Relaxed structures: Ge3Si

In Ge3Si, every Si atom was replaced by C or Sn. Each began in the structure of Ge3Si, and the atoms and the lattice relaxed within its symmetry.

Ge3Sn (Cm), relaxed in PBE:
{"group": "Cm", "cell": {"a": 14.017, "b": 4.242, "c": 12.002, "beta": 115.21}, "sites": [["Ge", "2a", 0.0013, 0, 0.9945], ["Ge", "2a", 0.0043, 0, 0.5024], ["Ge", "2a", 0.1663, 0, 0.9563], ["Ge", "2a", 0.168, 0, 0.4725], ["Ge", "2a", 0.1727, 0.5, 0.8436], ["Ge", "2a", 0.3269, 0, 0.6766], ["Ge", "2a", 0.3324, 0.5, 0.7971], ["Ge", "2a", 0.3336, 0, 0.1484], ["Ge", "2a", 0.4951, 0, 0.1094], ["Sn", "2a", 0.1603, 0.5, 0.3345], ["Sn", "2a", 0.3403, 0.5, 0.2835], ["Sn", "2a", 0.4988, 0, 0.6314]]}
